Relaxed structures: NiCu

Films of NiCu with (11-20) faces were cut to different thicknesses. Each has the bulk's composition, and bare surfaces. Indices refer to the conventional cell of the ordered crystal (R-3m). On the cubic axes of the simpler crystal in which Ni and Cu aren't told apart, (11-20) is of the type {110}. The in-plane lattice was held at the bulk's, and all atoms relaxed.

The (11-20) surface of NiCu (R-3m), 3.8 Å film, spin-polarized, relaxed in PBE (Quantum ESPRESSO):
6
Lattice="4.381 0.0022 0 -1.4402 4.1021 0 0 0 15.5155" pbc="T T F"
Cu -0.72 2.051 6.521
Ni 2.19 0.001 6.614
Cu 0 0 7.758
Ni 1.47 2.052 7.758
Ni 2.19 0.001 8.901
Cu -0.72 2.051 8.995

The (11-20) surface of NiCu (R-3m), 5.0 Å film, spin-polarized, relaxed in PBE (Quantum ESPRESSO):
8
Lattice="4.381 0.0022 0 -1.4402 4.1021 0 0 0 16.7733" pbc="T T F"
Cu -0.72 2.051 6.525
Ni 2.19 0.001 6.649
Cu 0 0 7.709
Ni 1.47 2.052 7.715
Ni 2.19 0.001 9.058
Cu -0.72 2.051 9.065
Ni 1.47 2.052 10.125
Cu 0 0 10.249

The (11-20) surface of NiCu (R-3m), 6.3 Å film, spin-polarized, relaxed in PBE (Quantum ESPRESSO):
10
Lattice="4.381 0.0022 0 -1.4402 4.1021 0 0 0 18.031" pbc="T T F"
Cu -0.72 2.051 6.511
Ni 2.19 0.001 6.64
Cu 0 0 7.705
Ni 1.47 2.052 7.729
Ni 2.19 0.001 9.016
Cu -0.72 2.051 9.016
Cu 0 0 10.326
Ni 1.47 2.052 10.303
Ni 2.19 0.001 11.391
Cu -0.72 2.051 11.52

The (11-20) surface of NiCu (R-3m), 7.5 Å film, spin-polarized, relaxed in PBE (Quantum ESPRESSO):
12
Lattice="4.381 0.0022 0 -1.4402 4.1021 0 0 0 19.2888" pbc="T T F"
Cu -0.72 2.051 6.524
Ni 2.19 0.001 6.64
Cu 0 0 7.702
Ni 1.47 2.052 7.753
Ni 2.19 0.001 9.015
Cu -0.72 2.051 9.021
Cu 0 0 10.268
Ni 1.47 2.052 10.273
Ni 2.19 0.001 11.536
Cu -0.72 2.051 11.586
Ni 1.47 2.052 12.648
Cu 0 0 12.765
